Crystal record: Y3CuAl3Ge2 (P-62m)

Y3CuAl3Ge2 was modelled from Y3NiAl3Ge2 (P-62m) by replacing Ni by Cu.

How was it computed?
Our DFT code relaxed the cell in r2SCAN, with our DFT code's soft PAW datasets, plane waves to 500 eV, Gaussian smearing of 0.1 eV. A copy was also relaxed with PBEsol (our DFT code) and AM05 (VASP).

Computing times, on virtual CPUs of a shared AMD EPYC server
Method | k-points | One run
r2SCAN (our DFT code) | 6×6×8 | 90 s on 1 CPU
PBEsol (our DFT code) | 6×6×8 | 46 s on 1 CPU
AM05 (VASP) | 6×6×8 | not given
MS2 (GPAW) | 6×6×8 | not given
One run is the wall time to compute the 9-atom cell from scratch, at fixed geometry with those k-points, plus any analysis of its bands, orbitals and charges, which differs between methods.

The resistivity is only the part that phonons cause in a perfect, ordered crystal, by the Boltzmann equation with harmonic phonons and no thermal expansion. In tests, half of 74 compounds measured 1.1 to 2 times r2SCAN's value, or 1.2 to 2.1 times PBEsol's, in part from their defects. A quarter measured more, carbides often several times as much, and a few about a third less than was computed. The mean over directions is the inverse of the mean conductivity, and is near a polycrystal's value.

Where are the atoms?
{"space_group": "P-62m (No. 189)", "abc_angstrom": [7.008, 7.008, 4.154], "angles": [90, 90, 120], "sites": [["Al", "3g", 0, 0.7701, 0.5], ["Cu", "1a", 0, 0, 0], ["Ge", "2d", 0.3333, 0.6667, 0.5], ["Y", "3f", 0, 0.4025, 0]]}

What does the calculation predict?
Formation energy (eV/atom): r2SCAN gives −0.742, PBEsol gives −0.721, AM05 gives −0.700
Volume per atom (Å³): r2SCAN gives 19.63, PBEsol gives 19.15, AM05 gives 19.13
Resistivity from phonons at 300 K (mean over directions), in μΩ cm: r2SCAN gives 38.6, PBEsol gives 38.4
Bulk modulus (GPa): PBEsol gives 90

It has no band gap in r2SCAN. GAM in the program VASP disagrees on the formation energy, giving −0.452 eV/atom.

What is known of its stability?
At 0 K, r2SCAN finds no imaginary vibration in a supercell of 108 atoms.